Trigonal Na3Li3PAs from first principles

Na3Li3PAs was derived from K3Li3PAs (R3m; itself made from K3Cu3P2 by substitution) by replacing K by Na.

Method
PBEsol: plane-wave DFT (Quantum ESPRESSO), gave the structure
HSE06@PBE: hybrid DFT (GPAW), at the PBEsol geometry
PET-OMat-S: machine-learned potential, relaxed for itself
SCAN: meta-GGA DFT (VASP), at the PBEsol geometry

Computing times, on virtual CPUs of a shared server
Method | k-points | One run
PBEsol (Quantum ESPRESSO) | 5×5×5 | 2 min on 2 CPUs
SCAN (VASP) | 5×5×5 | not given
HSE06@PBE (GPAW) | 3×3×3 | not given
PET-OMat-S | n/a | under 1 s on 1 CPU
One run is the wall time to compute the 8-atom cell from scratch, at fixed geometry with those k-points, plus any analysis of its bands, orbitals and charges, which differs between methods.

The formation energy's elemental references include orthorhombic P.

Structure
Trigonal, R3m (No. 160, hexagonal axes), with a = 5.330 Å, c = 20.968 Å
Li 9b (0.5013, 0.0026, 0.0015)
P 3a (0, 0, 0.7539)
Na 3a (0, 0, 0.8909), 3a (0, 0, 0.5000), 3a (0, 0, 0.1058)
As 3a (0, 0, 0.2451)

Properties
Property | Method and value
Band gap (eV) | PBEsol gives 0.67, HSE06@PBE gives 1.31, SCAN gives 1.17
Formation energy (eV/atom) | PBEsol gives −0.409, PET-OMat-S gives −0.436
Volume per atom (Å³) | PBEsol gives 21.50, PET-OMat-S gives 22.07
Bulk modulus (GPa) | PET-OMat-S gives 21
Harmonic-mean electron mass (m_e) | SCAN gives 0.174
Harmonic-mean hole mass (m_e) | SCAN gives 1.16

In PBEsol the gap is indirect; the valence edge is mainly As p and P p.

Stability
At 0 K, PET-OMat-S finds it unstable, with imaginary vibration at the zone centre (down to 97i cm⁻¹).